Relaxed structures: Zr2RuGa3

Films of Zr2RuGa3 with (10-10) faces were cut to different thicknesses. Each has the bulk's composition, and bare surfaces. Indices refer to the conventional cell of the ordered crystal (P63/mmc). The in-plane lattice was held at the bulk's, and all atoms relaxed.

Zr2RuGa3 (P63/mmc), relaxed in PBEsol:
{"group": "P6_3/mmc", "cell": {"a": 5.21, "c": 8.349}, "sites": [["Ga", "6h", 0.1684, 0.3368, 0.75], ["Ru", "2a", 0, 0, 0], ["Zr", "4f", "1/3", "2/3", 0.0554]]}

The (10-10) surface of Zr2RuGa3 (P63/mmc), 4.5 Å film, relaxed in r2SCAN:
12
Lattice="5.2426 0 0 0 8.4089 0 0 0 16.0389" pbc="T T F"
Ga 2.621 2.102 6.421
Zr 0 0.483 6.655
Zr 0 3.721 6.655
Ga 1.277 6.307 7.235
Ga 3.966 6.307 7.235
Ru 2.621 0 8.019
Ru 2.621 4.204 8.019
Ga 1.277 2.102 8.804
Ga 3.966 2.102 8.804
Zr 0 4.687 9.383
Zr 0 7.926 9.383
Ga 2.621 6.307 9.618

The (10-10) surface of Zr2RuGa3 (P63/mmc), 4.5 Å film, relaxed in PBEsol:
12
Lattice="5.2098 0 0 0 8.3491 0 0 0 16.0389" pbc="T T F"
Ga 2.605 2.087 6.438
Zr 0 0.486 6.683
Zr 0 3.689 6.683
Ga 1.268 6.262 7.215
Ga 3.942 6.262 7.215
Ru 2.605 0 8.019
Ru 2.605 4.175 8.019
Ga 1.268 2.087 8.824
Ga 3.942 2.087 8.824
Zr 0 4.66 9.356
Zr 0 7.863 9.356
Ga 2.605 6.262 9.601

The (10-10) surface of Zr2RuGa3 (P63/mmc), 9.0 Å film, relaxed in r2SCAN:
24
Lattice="5.2426 0 0 0 8.4089 0 0 0 20.5507" pbc="T T F"
Ga 2.621 2.102 6.344
Zr 0 0.507 6.67
Zr 0 3.697 6.67
Ga 1.265 6.307 7.206
Ga 3.978 6.307 7.206
Ru 2.621 4.234 7.967
Ru 2.621 8.379 7.967
Ga 1.311 2.102 8.74
Ga 3.931 2.102 8.74
Ga 2.621 6.307 9.513
Zr 0 4.695 9.587
Zr 0 7.918 9.587
Zr 2.621 0.49 10.964
Ga 0 2.102 11.038
Zr 2.621 3.714 10.964
Ga 1.31 6.307 11.81
Ga 3.933 6.307 11.81
Ru 0 0.03 12.584
Ru 0 4.175 12.584
Ga 1.357 2.102 13.345
Ga 3.886 2.102 13.345
Zr 2.621 4.712 13.881
Zr 2.621 7.902 13.881
Ga 0 6.307 14.206

The (10-10) surface of Zr2RuGa3 (P63/mmc), 9.0 Å film, relaxed in PBEsol:
24
Lattice="5.2098 0 0 0 8.3491 0 0 0 20.5507" pbc="T T F"
Ga 2.605 2.087 6.363
Zr 0 0.507 6.711
Zr 0 3.667 6.711
Ga 1.257 6.262 7.2
Ga 3.952 6.262 7.2
Ru 2.605 4.203 7.971
Ru 2.605 8.321 7.971
Ga 1.302 2.087 8.761
Ga 3.907 2.087 8.761
Ga 2.605 6.262 9.51
Zr 0 4.662 9.595
Zr 0 7.862 9.595
Zr 2.605 0.487 10.956
Ga 0 2.087 11.041
Zr 2.605 3.687 10.956
Ga 1.303 6.262 11.79
Ga 3.907 6.262 11.79
Ru 0 0.028 12.58
Ru 0 4.147 12.58
Ga 1.348 2.087 13.351
Ga 3.862 2.087 13.351
Zr 2.605 4.682 13.84
Zr 2.605 7.842 13.84
Ga 0 6.262 14.188

The (10-10) surface of Zr2RuGa3 (P63/mmc), 13.5 Å film, relaxed in r2SCAN:
36
Lattice="5.2426 0 0 0 8.4089 0 0 0 25.0626" pbc="T T F"
Ga 2.621 2.102 6.327
Zr 0 0.516 6.638
Zr 0 3.689 6.638
Ga 1.263 6.307 7.2
Ga 3.98 6.307 7.2
Ru 2.621 4.23 7.971
Ru 2.621 8.384 7.971
Ga 1.314 2.102 8.726
Ga 3.929 2.102 8.726
Zr 0 4.696 9.545
Ga 2.621 6.307 9.499
Zr 0 7.917 9.545
Zr 2.621 0.473 11.005
Ga 0 2.102 10.999
Zr 2.621 3.731 11.005
Ga 1.325 6.307 11.773
Ga 3.918 6.307 11.773
Ru 0 0 12.531
Ru 0 4.204 12.531
Ga 1.325 2.102 13.289
Ga 3.918 2.102 13.289
Zr 2.621 4.678 14.058
Ga 0 6.307 14.064
Zr 2.621 7.935 14.058
Zr 0 0.492 15.517
Zr 0 3.712 15.517
Ga 2.621 2.102 15.564
Ga 1.314 6.307 16.336
Ga 3.929 6.307 16.336
Ru 2.621 0.025 17.091
Ru 2.621 4.179 17.091
Ga 1.263 2.102 17.863
Ga 3.98 2.102 17.863
Zr 0 4.72 18.424
Zr 0 7.893 18.424
Ga 2.621 6.307 18.735

The (10-10) surface of Zr2RuGa3 (P63/mmc), 13.5 Å film, relaxed in PBEsol:
36
Lattice="5.2098 0 0 0 8.3491 0 0 0 25.0626" pbc="T T F"
Ga 2.605 2.087 6.364
Zr 0 0.516 6.695
Zr 0 3.659 6.695
Ga 1.254 6.262 7.212
Ga 3.956 6.262 7.212
Ru 2.605 4.199 7.989
Ru 2.605 8.324 7.989
Ga 1.307 2.087 8.763
Ga 3.903 2.087 8.763
Ga 2.605 6.262 9.512
Zr 0 4.664 9.564
Zr 0 7.86 9.564
Zr 2.605 0.47 11.014
Ga 0 2.087 11.007
Zr 2.605 3.704 11.014
Ga 1.321 6.262 11.777
Ga 3.889 6.262 11.777
Ru 0 0 12.531
Ru 0 4.175 12.531
Ga 1.321 2.087 13.286
Ga 3.889 2.087 13.286
Zr 2.605 4.645 14.049
Zr 2.605 7.879 14.049
Ga 0 6.262 14.055
Zr 0 0.49 15.498
Zr 0 3.685 15.498
Ga 2.605 2.087 15.55
Ga 1.307 6.262 16.3
Ga 3.903 6.262 16.3
Ru 2.605 0.025 17.073
Ru 2.605 4.15 17.073
Ga 1.254 2.087 17.85
Ga 3.956 2.087 17.85
Zr 0 4.69 18.368
Zr 0 7.833 18.368
Ga 2.605 6.262 18.698
